Relaxed structures: SnSi4Ge5

A uniaxial stress strained SnSi4Ge5 along [001]. Positive strain is tensile. The atoms and the rest of the lattice relaxed, so that the only stress is the imposed one.

SnSi4Ge5 (I-4), relaxed in r2SCAN (VASP):
{"group": "I-4", "cell": {"a": 8.929, "c": 5.655}, "sites": [["Ge", "2b", 0, 0, 0.5], ["Ge", "8g", 0.107, 0.2882, 0.0214], ["Si", "8g", 0.1, 0.8046, 0.2486], ["Sn", "2d", 0, 0.5, 0.75]]}

SnSi4Ge5 (I-4), relaxed in LDA (CP2K):
{"group": "I-4", "cell": {"a": 8.818, "c": 5.584}, "sites": [["Ge", "2b", 0, 0, 0.5], ["Ge", "8g", 0.1065, 0.2888, 0.0202], ["Si", "8g", 0.1001, 0.8045, 0.2489], ["Sn", "2d", 0, 0.5, 0.75]]}

SnSi4Ge5 (I-4), -1.6% uniaxial strain along [001], relaxed in r2SCAN (VASP):
{"group": "I-4", "cell": {"a": 8.969, "c": 5.565}, "sites": [["Ge", "2b", 0, 0, 0.5], ["Ge", "8g", 0.107, 0.2881, 0.0215], ["Si", "8g", 0.0999, 0.8044, 0.2488], ["Sn", "2d", 0, 0.5, 0.75]]}

SnSi4Ge5 (I-4), -1.6% uniaxial strain along [001], relaxed in PBEsol (GPAW):
{"group": "I-4", "cell": {"a": 8.982, "c": 5.572}, "sites": [["Ge", "2b", 0, 0, 0.5], ["Ge", "8g", 0.1067, 0.2885, 0.0212], ["Si", "8g", 0.1001, 0.8045, 0.249], ["Sn", "2d", 0, 0.5, 0.75]]}

SnSi4Ge5 (I-4), -1.6% uniaxial strain along [001], relaxed in LDA (CP2K):
{"group": "I-4", "cell": {"a": 8.858, "c": 5.495}, "sites": [["Ge", "2b", 0, 0, 0.5], ["Ge", "8g", 0.1065, 0.2888, 0.0204], ["Si", "8g", 0.1, 0.8043, 0.249], ["Sn", "2d", 0, 0.5, 0.75]]}

SnSi4Ge5 (I-4), -0.8% uniaxial strain along [001], relaxed in r2SCAN (VASP):
{"group": "I-4", "cell": {"a": 8.948, "c": 5.61}, "sites": [["Ge", "2b", 0, 0, 0.5], ["Ge", "8g", 0.107, 0.2881, 0.0215], ["Si", "8g", 0.0999, 0.8045, 0.2487], ["Sn", "2d", 0, 0.5, 0.75]]}

SnSi4Ge5 (I-4), -0.8% uniaxial strain along [001], relaxed in PBEsol (GPAW):
{"group": "I-4", "cell": {"a": 8.961, "c": 5.617}, "sites": [["Ge", "2b", 0, 0, 0.5], ["Ge", "8g", 0.1067, 0.2885, 0.0212], ["Si", "8g", 0.1001, 0.8046, 0.249], ["Sn", "2d", 0, 0.5, 0.75]]}

SnSi4Ge5 (I-4), -0.8% uniaxial strain along [001], relaxed in LDA (CP2K):
{"group": "I-4", "cell": {"a": 8.838, "c": 5.54}, "sites": [["Ge", "2b", 0, 0, 0.5], ["Ge", "8g", 0.1065, 0.2888, 0.0203], ["Si", "8g", 0.1, 0.8044, 0.249], ["Sn", "2d", 0, 0.5, 0.75]]}

SnSi4Ge5 (I-4), +0.8% uniaxial strain along [001], relaxed in r2SCAN (VASP):
{"group": "I-4", "cell": {"a": 8.91, "c": 5.701}, "sites": [["Ge", "2b", 0, 0, 0.5], ["Ge", "8g", 0.107, 0.2882, 0.0213], ["Si", "8g", 0.1001, 0.8047, 0.2486], ["Sn", "2d", 0, 0.5, 0.75]]}

SnSi4Ge5 (I-4), +0.8% uniaxial strain along [001], relaxed in PBEsol (GPAW):
{"group": "I-4", "cell": {"a": 8.92, "c": 5.708}, "sites": [["Ge", "2b", 0, 0, 0.5], ["Ge", "8g", 0.1067, 0.2885, 0.021], ["Si", "8g", 0.1003, 0.8048, 0.2488], ["Sn", "2d", 0, 0.5, 0.75]]}

SnSi4Ge5 (I-4), +0.8% uniaxial strain along [001], relaxed in LDA (CP2K):
{"group": "I-4", "cell": {"a": 8.799, "c": 5.629}, "sites": [["Ge", "2b", 0, 0, 0.5], ["Ge", "8g", 0.1065, 0.2888, 0.0202], ["Si", "8g", 0.1001, 0.8045, 0.2489], ["Sn", "2d", 0, 0.5, 0.75]]}

SnSi4Ge5 (I-4), +1.6% uniaxial strain along [001], relaxed in r2SCAN (VASP):
{"group": "I-4", "cell": {"a": 8.892, "c": 5.746}, "sites": [["Ge", "2b", 0, 0, 0.5], ["Ge", "8g", 0.107, 0.2882, 0.0213], ["Si", "8g", 0.1001, 0.8048, 0.2485], ["Sn", "2d", 0, 0.5, 0.75]]}

SnSi4Ge5 (I-4), +1.6% uniaxial strain along [001], relaxed in PBEsol (GPAW):
{"group": "I-4", "cell": {"a": 8.9, "c": 5.753}, "sites": [["Ge", "2b", 0, 0, 0.5], ["Ge", "8g", 0.1067, 0.2885, 0.021], ["Si", "8g", 0.1004, 0.8049, 0.2488], ["Sn", "2d", 0, 0.5, 0.75]]}

SnSi4Ge5 (I-4), +1.6% uniaxial strain along [001], relaxed in LDA (CP2K):
{"group": "I-4", "cell": {"a": 8.781, "c": 5.674}, "sites": [["Ge", "2b", 0, 0, 0.5], ["Ge", "8g", 0.1065, 0.2888, 0.0201], ["Si", "8g", 0.1002, 0.8046, 0.2488], ["Sn", "2d", 0, 0.5, 0.75]]}

SnSi4Ge5 (I-4), +1.6% uniaxial strain along [001], other dimensions held, relaxed in r2SCAN (VASP):
{"group": "I-4", "cell": {"a": 8.93, "c": 5.746}, "sites": [["Ge", "2b", 0, 0, 0.5], ["Ge", "8g", 0.107, 0.2882, 0.0211], ["Si", "8g", 0.1001, 0.8047, 0.2485], ["Sn", "2d", 0, 0.5, 0.75]]}

SnSi4Ge5 (I-4), +1.6% uniaxial strain along [001], other dimensions held, relaxed in PBEsol (GPAW):
{"group": "I-4", "cell": {"a": 8.94, "c": 5.753}, "sites": [["Ge", "2b", 0, 0, 0.5], ["Ge", "8g", 0.1067, 0.2885, 0.0208], ["Si", "8g", 0.1003, 0.8048, 0.2488], ["Sn", "2d", 0, 0.5, 0.75]]}

SnSi4Ge5 (I-4), +1.6% uniaxial strain along [001], other dimensions held, relaxed in LDA (CP2K):
{"group": "I-4", "cell": {"a": 8.817, "c": 5.674}, "sites": [["Ge", "2b", 0, 0, 0.5], ["Ge", "8g", 0.1065, 0.2888, 0.02], ["Si", "8g", 0.1001, 0.8045, 0.2488], ["Sn", "2d", 0, 0.5, 0.75]]}
